Relaxed structures: CdZn3O4

In CdZn3O4, one O atom in 16 (site 1 of 3) was replaced by S, Se or Br. All runs used one cell of 32 atoms, in which the atoms and the lattice relaxed.

CdZn3O4 (Pmn21), relaxed in r2SCAN:
{"group": "Pmn2_1", "cell": {"a": 6.656, "b": 5.757, "c": 5.339}, "sites": [["Cd", "2a", 0, 0.1637, 0.0004], ["O", "2a", 0, 0.1585, 0.5835], ["O", "2a", 0, 0.8025, 0.1294], ["O", "4b", 0.2325, 0.6544, 0.6323], ["Zn", "2a", 0, 0.8226, 0.499], ["Zn", "4b", 0.2486, 0.3361, 0.5008]]}

CdZn3O4 (Pmn21), relaxed in PBEsol:
{"group": "Pmn2_1", "cell": {"a": 6.638, "b": 5.744, "c": 5.339}, "sites": [["Cd", "2a", 0, 0.1638, 0.9995], ["O", "2a", 0, 0.1588, 0.5848], ["O", "2a", 0, 0.8035, 0.1297], ["O", "4b", 0.2329, 0.6547, 0.6324], ["Zn", "2a", 0, 0.8232, 0.4987], ["Zn", "4b", 0.2487, 0.336, 0.5005]]}

CdZn3O4 (Pmn21), relaxed in r2SCAN+rVV10:
{"group": "Pmn2_1", "cell": {"a": 6.636, "b": 5.739, "c": 5.322}, "sites": [["Cd", "2a", 0, 0.1638, 0.0001], ["O", "2a", 0, 0.1584, 0.5833], ["O", "2a", 0, 0.8026, 0.1294], ["O", "4b", 0.2325, 0.6544, 0.6324], ["Zn", "2a", 0, 0.8226, 0.499], ["Zn", "4b", 0.2485, 0.336, 0.501]]}

CdZn3O4 (Pmn21), relaxed in HSE06:
{"group": "Pmn2_1", "cell": {"a": 6.678, "b": 5.778, "c": 5.351}, "sites": [["Cd", "2a", 0, 0.1636, 0.0012], ["O", "2a", 0, 0.1589, 0.586], ["O", "2a", 0, 0.8043, 0.1287], ["O", "4b", 0.2336, 0.6553, 0.6311], ["Zn", "2a", 0, 0.8229, 0.4991], ["Zn", "4b", 0.2487, 0.3363, 0.5006]]}

S substituting for O (site 1 of 3) in CdZn3O4 (Pmn21), 1 in 16, relaxed in r2SCAN:
32
Lattice="0 5.8548 5.3611 0 -5.8519 5.358 6.7234 0.0014 5.3595" pbc="T T T"
O 0 -0.891 2.217
Zn 0 1.086 2.62
O 1.834 -2.051 4.597
O 0 1.205 4.605
O 0 -4.627 4.765
O 3.348 0.913 4.928
Cd 0 -0.947 5.068
Cd 0 4.915 5.289
Zn 1.734 -3.859 5.384
Zn 3.332 -1.037 5.372
Zn 1.676 1.945 5.364
O 3.387 -1.155 7.343
O 1.578 2.087 7.335
O 3.336 4.699 7.345
O 1.649 -3.904 7.356
O 5.074 1.949 7.358
S 0 -0.911 7.56
Zn 5.062 -1.924 7.979
Zn 1.662 3.93 7.98
Cd 3.451 -4.95 8.053
Zn 1.869 -2.12 8.12
Cd 3.272 0.904 8.055
Zn 4.855 3.734 8.122
Zn 0 1.299 8.153
O 4.889 -2.05 9.956
O 1.829 -2.043 10.086
O 4.895 3.81 10.087
O 3.376 0.915 10.288
Zn 4.99 -3.858 10.744
Zn 3.392 -1.035 10.732
Zn 5.048 1.946 10.724
O 5.146 2.089 12.695

S substituting for O (site 1 of 3) in CdZn3O4 (Pmn21), 1 in 16, relaxed in PBEsol:
32
Lattice="0 5.8363 5.3605 0 -5.8343 5.3583 6.7043 0.001 5.3594" pbc="T T T"
O 0 -0.89 2.195
Zn 0 1.075 2.622
O 1.824 -2.041 4.597
O 0 1.19 4.605
O 0 -4.619 4.761
O 3.34 0.913 4.922
Cd 0 -0.947 5.099
Cd 0 4.898 5.282
Zn 1.727 -3.848 5.384
Zn 3.323 -1.03 5.373
Zn 1.67 1.936 5.365
O 3.378 -1.145 7.342
O 1.577 2.078 7.334
O 3.326 4.69 7.343
O 1.644 -3.894 7.354
O 5.06 1.941 7.355
S 0 -0.913 7.568
Zn 5.052 -1.915 7.981
Zn 1.653 3.921 7.982
Cd 3.439 -4.932 8.06
Zn 1.864 -2.112 8.119
Cd 3.265 0.903 8.061
Zn 4.84 3.724 8.12
Zn 0 1.288 8.151
O 4.88 -2.04 9.957
O 1.823 -2.038 10.083
O 4.882 3.797 10.084
O 3.365 0.914 10.281
Zn 4.978 -3.847 10.743
Zn 3.381 -1.029 10.732
Zn 5.034 1.937 10.725
O 5.128 2.079 12.693

S substituting for O (site 1 of 3) in CdZn3O4 (Pmn21), 1 in 16, relaxed in r2SCAN+rVV10:
32
Lattice="0 5.8365 5.3434 0 -5.8337 5.3404 6.7011 0.0014 5.3419" pbc="T T T"
O 0 -0.886 2.209
Zn 0 1.084 2.607
O 1.829 -2.047 4.578
O 0 1.202 4.586
O 0 -4.612 4.755
O 3.336 0.91 4.914
Cd 0 -0.944 5.047
Zn 1.669 1.937 5.346
Cd 0 4.901 5.273
Zn 1.731 -3.847 5.367
Zn 3.319 -1.032 5.354
O 1.648 -3.895 7.333
O 3.374 -1.151 7.319
O 5.054 1.94 7.335
O 1.572 2.081 7.31
O 3.327 4.684 7.32
S 0 -0.907 7.533
Zn 5.045 -1.915 7.948
Zn 1.656 3.92 7.95
Cd 3.444 -4.936 8.03
Cd 3.257 0.899 8.031
Zn 1.863 -2.115 8.096
Zn 0 1.296 8.131
Zn 4.838 3.72 8.098
O 4.872 -2.045 9.92
O 1.822 -2.036 10.056
O 4.879 3.799 10.057
O 3.365 0.911 10.255
Zn 4.97 -3.845 10.709
Zn 3.383 -1.031 10.696
Zn 5.032 1.938 10.688
O 5.129 2.083 12.652

S substituting for O (site 1 of 3) in CdZn3O4 (Pmn21), 1 in 16, relaxed in HSE06:
32
Lattice="0 5.875 5.3773 0 -5.8712 5.3733 6.7466 0.0019 5.3753" pbc="T T T"
O 0 -0.901 2.203
Zn 0 1.082 2.632
O 1.83 -2.049 4.617
O 0 1.193 4.625
O 0 -4.653 4.775
O 3.362 0.919 4.927
Cd 0 -0.952 5.1
Cd 0 4.93 5.291
Zn 1.735 -3.872 5.4
Zn 3.345 -1.039 5.388
Zn 1.682 1.953 5.382
O 1.657 -3.917 7.381
O 3.401 -1.148 7.369
O 5.09 1.956 7.383
O 1.592 2.089 7.364
O 3.345 4.725 7.371
S 0 -0.915 7.584
Zn 5.079 -1.93 8.005
Zn 1.668 3.943 8.007
Cd 3.456 -4.964 8.072
Zn 1.881 -2.125 8.143
Cd 3.29 0.909 8.074
Zn 4.866 3.748 8.145
Zn 0 1.306 8.172
O 4.916 -2.047 9.992
O 1.831 -2.046 10.116
O 4.916 3.827 10.118
O 3.385 0.921 10.303
Zn 5.012 -3.87 10.775
Zn 3.401 -1.037 10.764
Zn 5.065 1.955 10.757
O 5.155 2.091 12.739

Se substituting for O (site 1 of 3) in CdZn3O4 (Pmn21), 1 in 16, relaxed in r2SCAN:
32
Lattice="0 5.8815 5.3731 0 -5.8758 5.3671 6.7406 0.0028 5.3701" pbc="T T T"
O 0 -0.884 2.223
Zn 0 1.114 2.605
O 1.852 -2.07 4.584
O 0 1.228 4.593
O 0 -4.627 4.807
O 3.351 0.915 4.941
Cd 0 -0.947 4.973
Cd 0 4.943 5.287
Zn 1.753 -3.865 5.405
Zn 3.328 -1.039 5.386
Zn 1.673 1.946 5.38
O 1.68 -3.94 7.377
O 3.399 -1.158 7.356
O 5.061 1.938 7.38
O 1.584 2.113 7.351
O 3.341 4.72 7.359
Se 0 -0.908 7.551
Zn 5.074 -1.92 7.972
Zn 1.667 3.959 7.975
Cd 3.488 -4.987 8.075
Cd 3.252 0.892 8.078
Zn 1.937 -2.175 8.171
Zn 0 1.388 8.214
Zn 4.804 3.703 8.174
O 4.889 -2.067 9.954
O 1.842 -2.055 10.129
O 4.898 3.824 10.133
O 3.39 0.918 10.311
Zn 4.988 -3.863 10.775
Zn 3.413 -1.036 10.756
Zn 5.068 1.949 10.75
O 5.156 2.116 12.722

Se substituting for O (site 1 of 3) in CdZn3O4 (Pmn21), 1 in 16, relaxed in PBEsol:
32
Lattice="0 5.8628 5.3722 0 -5.8579 5.367 6.7219 0.0025 5.3696" pbc="T T T"
O 0 -0.881 2.199
Zn 0 1.102 2.607
O 1.842 -2.059 4.585
O 0 1.213 4.594
O 0 -4.617 4.803
O 3.343 0.915 4.936
Cd 0 -0.948 5.002
Cd 0 4.925 5.276
Zn 1.746 -3.854 5.404
Zn 3.319 -1.032 5.386
Zn 1.668 1.936 5.381
O 1.584 2.104 7.35
O 1.675 -3.931 7.374
O 3.391 -1.148 7.354
O 5.047 1.93 7.376
O 3.331 4.712 7.357
Se 0 -0.91 7.56
Zn 5.065 -1.91 7.974
Zn 1.657 3.951 7.976
Cd 3.477 -4.968 8.082
Cd 3.245 0.892 8.084
Zn 1.934 -2.169 8.169
Zn 0 1.379 8.211
Zn 4.788 3.692 8.172
O 4.88 -2.057 9.954
O 1.837 -2.05 10.126
O 4.885 3.81 10.129
O 3.379 0.917 10.305
Zn 4.976 -3.852 10.773
Zn 3.402 -1.029 10.756
Zn 5.054 1.939 10.751
O 5.138 2.106 12.719

Se substituting for O (site 1 of 3) in CdZn3O4 (Pmn21), 1 in 16, relaxed in r2SCAN+rVV10:
32
Lattice="0 5.862 5.3553 0 -5.8564 5.3493 6.7175 0.0028 5.3523" pbc="T T T"
O 0 -0.877 2.214
Zn 0 1.112 2.59
O 1.846 -2.064 4.564
O 0 1.225 4.574
O 0 -4.61 4.798
O 3.338 0.912 4.927
Cd 0 -0.944 4.953
Cd 0 4.928 5.271
Zn 1.751 -3.851 5.388
Zn 3.313 -1.034 5.367
Zn 1.666 1.937 5.362
O 3.385 -1.154 7.331
O 1.578 2.106 7.326
O 3.333 4.705 7.334
O 1.679 -3.931 7.353
O 5.039 1.928 7.357
Se 0 -0.905 7.524
Zn 5.057 -1.91 7.94
Zn 1.66 3.949 7.943
Cd 3.482 -4.972 8.051
Zn 1.931 -2.172 8.148
Cd 3.235 0.887 8.054
Zn 0 1.385 8.193
Zn 4.786 3.688 8.151
O 4.871 -2.062 9.917
O 1.835 -2.047 10.101
O 4.882 3.812 10.104
O 3.379 0.915 10.279
Zn 4.967 -3.849 10.74
Zn 3.404 -1.031 10.72
Zn 5.052 1.94 10.714
O 5.14 2.109 12.678

Se substituting for O (site 1 of 3) in CdZn3O4 (Pmn21), 1 in 16, relaxed in HSE06:
32
Lattice="0 5.9015 5.3898 0 -5.8953 5.3832 6.763 0.0031 5.3865" pbc="T T T"
O 0 -0.894 2.211
Zn 0 1.109 2.619
O 1.847 -2.066 4.607
O 0 1.215 4.615
O 0 -4.654 4.814
O 3.365 0.921 4.941
Cd 0 -0.952 5.007
Cd 0 4.957 5.29
Zn 1.752 -3.879 5.421
Zn 3.342 -1.041 5.403
Zn 1.68 1.955 5.399
O 1.686 -3.952 7.402
O 3.414 -1.152 7.383
O 5.077 1.947 7.405
O 1.598 2.115 7.381
O 3.349 4.746 7.386
Se 0 -0.912 7.575
Zn 5.09 -1.928 8.002
Zn 1.673 3.971 8.005
Cd 3.491 -5.001 8.094
Cd 3.272 0.898 8.098
Zn 1.945 -2.178 8.193
Zn 0 1.39 8.23
Zn 4.818 3.72 8.196
O 4.916 -2.063 9.993
O 1.844 -2.059 10.159
O 4.919 3.84 10.162
O 3.398 0.924 10.328
Zn 5.011 -3.876 10.807
Zn 3.421 -1.038 10.79
Zn 5.083 1.958 10.786
O 5.165 2.118 12.768

Br substituting for O (site 1 of 3) in CdZn3O4 (Pmn21), 1 in 16, relaxed in r2SCAN:
32
Lattice="0 5.8909 5.4258 0 -5.8754 5.4091 6.7528 0.0078 5.4174" pbc="T T T"
O 0 -0.895 2.295
Zn 0 1.124 2.654
O 1.865 -2.071 4.625
O 0 1.234 4.656
O 0 -4.65 4.814
Cd 0 -0.949 4.866
O 3.351 0.927 4.984
Zn 1.759 -3.879 5.44
Zn 3.34 -1.024 5.425
Zn 1.679 1.958 5.436
Cd 0 4.956 5.424
O 1.652 -3.913 7.418
O 3.382 -1.153 7.403
O 5.101 1.97 7.426
O 1.597 2.1 7.414
O 3.37 4.73 7.412
Br 0 -0.896 7.572
Zn 5.055 -1.925 8.041
Zn 1.698 3.958 8.049
Cd 3.457 -4.984 8.155
Cd 3.296 0.899 8.164
Zn 2.052 -2.242 8.293
Zn 0 1.541 8.332
Zn 4.701 3.642 8.301
O 4.887 -2.063 10.043
O 1.822 -2.028 10.198
O 4.93 3.856 10.206
O 3.402 0.935 10.402
Zn 3.413 -1.016 10.843
Zn 4.993 -3.871 10.857
Zn 5.074 1.966 10.853
O 5.156 2.108 12.831

Br substituting for O (site 1 of 3) in CdZn3O4 (Pmn21), 1 in 16, relaxed in PBEsol:
32
Lattice="0 5.8702 5.4219 0 -5.8563 5.4071 6.7339 0.0069 5.4145" pbc="T T T"
O 0 -0.893 2.276
Zn 0 1.112 2.655
O 1.857 -2.062 4.625
O 0 1.221 4.654
O 0 -4.643 4.81
Cd 0 -0.951 4.882
O 3.343 0.925 4.976
Zn 1.751 -3.869 5.437
Zn 3.332 -1.018 5.424
Zn 1.675 1.948 5.433
Cd 0 4.935 5.415
O 1.646 -3.902 7.412
O 3.374 -1.14 7.4
O 5.088 1.962 7.42
O 1.597 2.087 7.408
O 3.36 4.723 7.407
Br 0 -0.898 7.569
Zn 5.044 -1.919 8.04
Zn 1.69 3.944 8.048
Cd 3.444 -4.962 8.159
Cd 3.29 0.901 8.167
Zn 2.041 -2.229 8.286
Zn 0 1.523 8.324
Zn 4.693 3.635 8.293
O 4.877 -2.055 10.04
O 1.816 -2.022 10.192
O 4.918 3.841 10.199
O 3.391 0.932 10.391
Zn 3.402 -1.011 10.838
Zn 5.059 1.955 10.847
Zn 4.983 -3.862 10.851
O 5.137 2.094 12.822

Br substituting for O (site 1 of 3) in CdZn3O4 (Pmn21), 1 in 16, relaxed in r2SCAN+rVV10:
32
Lattice="0 5.8704 5.4105 0 -5.8539 5.3928 6.7274 0.0082 5.4016" pbc="T T T"
O 0 -0.889 2.288
Zn 0 1.118 2.643
O 1.86 -2.065 4.606
O 0 1.23 4.64
O 0 -4.632 4.805
Cd 0 -0.947 4.854
O 3.337 0.924 4.97
Zn 1.755 -3.865 5.424
Zn 3.325 -1.018 5.408
Zn 1.671 1.95 5.42
Cd 0 4.941 5.411
O 1.648 -3.9 7.395
O 3.366 -1.147 7.38
O 5.08 1.962 7.404
O 1.592 2.093 7.391
O 3.362 4.715 7.388
Br 0 -0.891 7.55
Zn 5.036 -1.915 8.012
Zn 1.692 3.947 8.021
Cd 3.447 -4.967 8.134
Cd 3.281 0.895 8.143
Zn 2.042 -2.234 8.272
Zn 0 1.537 8.312
Zn 4.685 3.628 8.281
O 4.868 -2.057 10.008
O 1.814 -2.018 10.172
O 4.914 3.844 10.181
O 3.391 0.933 10.372
Zn 4.972 -3.856 10.826
Zn 3.402 -1.01 10.81
Zn 5.056 1.958 10.822
O 5.136 2.101 12.793
